Relaxed structures: GaAl3B2N6

In GaAl3B2N6 at 10 GPa, every Ga atom was replaced by Sc, Y or In. Each began in the structure of GaAl3B2N6, and the atoms and the lattice relaxed at 10 GPa within its symmetry.

ScAl3B2N6 (P3m1), at 10 GPa, relaxed in r2SCAN (VASP):
{"group": "P3m1", "cell": {"a": 2.96, "c": 14.513}, "sites": [["Al", "1a", 0, 0, 0.1596], ["Al", "1a", 0, 0, 0.5047], ["Al", "1c", "2/3", "1/3", 0.3323], ["B", "1c", "2/3", "1/3", 0.0137], ["B", "1c", "2/3", "1/3", 0.6681], ["N", "1a", 0, 0, 0.2871], ["N", "1a", 0, 0, 0.6336], ["N", "1a", 0, 0, 0.9795], ["N", "1c", "2/3", "1/3", 0.1172], ["N", "1c", "2/3", "1/3", 0.4597], ["N", "1c", "2/3", "1/3", 0.7699], ["Sc", "1a", 0, 0, 0.8347]]}

ScAl3B2N6 (P3m1), at 10 GPa, relaxed in PBEsol (Quantum ESPRESSO):
{"group": "P3m1", "cell": {"a": 2.951, "c": 14.512}, "sites": [["Al", "1a", 0, 0, 0.1591], ["Al", "1a", 0, 0, 0.5057], ["Al", "1c", "2/3", "1/3", 0.3325], ["B", "1c", "2/3", "1/3", 0.012], ["B", "1c", "2/3", "1/3", 0.6688], ["N", "1a", 0, 0, 0.2868], ["N", "1a", 0, 0, 0.6351], ["N", "1a", 0, 0, 0.9786], ["N", "1c", "2/3", "1/3", 0.1158], ["N", "1c", "2/3", "1/3", 0.4601], ["N", "1c", "2/3", "1/3", 0.7707], ["Sc", "1a", 0, 0, 0.8348]]}

YAl3B2N6 (P3m1), at 10 GPa, relaxed in r2SCAN (VASP):
{"group": "P3m1", "cell": {"a": 2.988, "c": 14.812}, "sites": [["Al", "1a", 0, 0, 0.1637], ["Al", "1a", 0, 0, 0.5003], ["Al", "1c", "2/3", "1/3", 0.3322], ["B", "1c", "2/3", "1/3", 0.0223], ["B", "1c", "2/3", "1/3", 0.6601], ["N", "1a", 0, 0, 0.2889], ["N", "1a", 0, 0, 0.6267], ["N", "1a", 0, 0, 0.9888], ["N", "1c", "2/3", "1/3", 0.1236], ["N", "1c", "2/3", "1/3", 0.4572], ["N", "1c", "2/3", "1/3", 0.7595], ["Y", "1a", 0, 0, 0.8365]]}

YAl3B2N6 (P3m1), at 10 GPa, relaxed in PBEsol (Quantum ESPRESSO):
{"group": "P3m1", "cell": {"a": 2.979, "c": 14.821}, "sites": [["Al", "1a", 0, 0, 0.1634], ["Al", "1a", 0, 0, 0.5011], ["Al", "1c", "2/3", "1/3", 0.3324], ["B", "1c", "2/3", "1/3", 0.021], ["B", "1c", "2/3", "1/3", 0.6604], ["N", "1a", 0, 0, 0.2887], ["N", "1a", 0, 0, 0.6279], ["N", "1a", 0, 0, 0.9884], ["N", "1c", "2/3", "1/3", 0.1225], ["N", "1c", "2/3", "1/3", 0.4576], ["N", "1c", "2/3", "1/3", 0.7598], ["Y", "1a", 0, 0, 0.8369]]}

InAl3B2N6 (P3m1), at 10 GPa, relaxed in r2SCAN (VASP):
{"group": "P3m1", "cell": {"a": 2.961, "c": 14.713}, "sites": [["Al", "1a", 0, 0, 0.1625], ["Al", "1a", 0, 0, 0.504], ["Al", "1c", "2/3", "1/3", 0.3333], ["B", "1c", "2/3", "1/3", 0.0166], ["B", "1c", "2/3", "1/3", 0.6654], ["In", "1a", 0, 0, 0.8379], ["N", "1a", 0, 0, 0.2869], ["N", "1a", 0, 0, 0.63], ["N", "1a", 0, 0, 0.9823], ["N", "1c", "2/3", "1/3", 0.1181], ["N", "1c", "2/3", "1/3", 0.4577], ["N", "1c", "2/3", "1/3", 0.7654]]}

InAl3B2N6 (P3m1), at 10 GPa, relaxed in PBEsol (Quantum ESPRESSO):
{"group": "P3m1", "cell": {"a": 2.952, "c": 14.75}, "sites": [["Al", "1a", 0, 0, 0.1624], ["Al", "1a", 0, 0, 0.5046], ["Al", "1c", "2/3", "1/3", 0.3336], ["B", "1c", "2/3", "1/3", 0.0156], ["B", "1c", "2/3", "1/3", 0.6652], ["In", "1a", 0, 0, 0.8385], ["N", "1a", 0, 0, 0.2867], ["N", "1a", 0, 0, 0.6308], ["N", "1a", 0, 0, 0.9823], ["N", "1c", "2/3", "1/3", 0.1171], ["N", "1c", "2/3", "1/3", 0.4579], ["N", "1c", "2/3", "1/3", 0.7653]]}
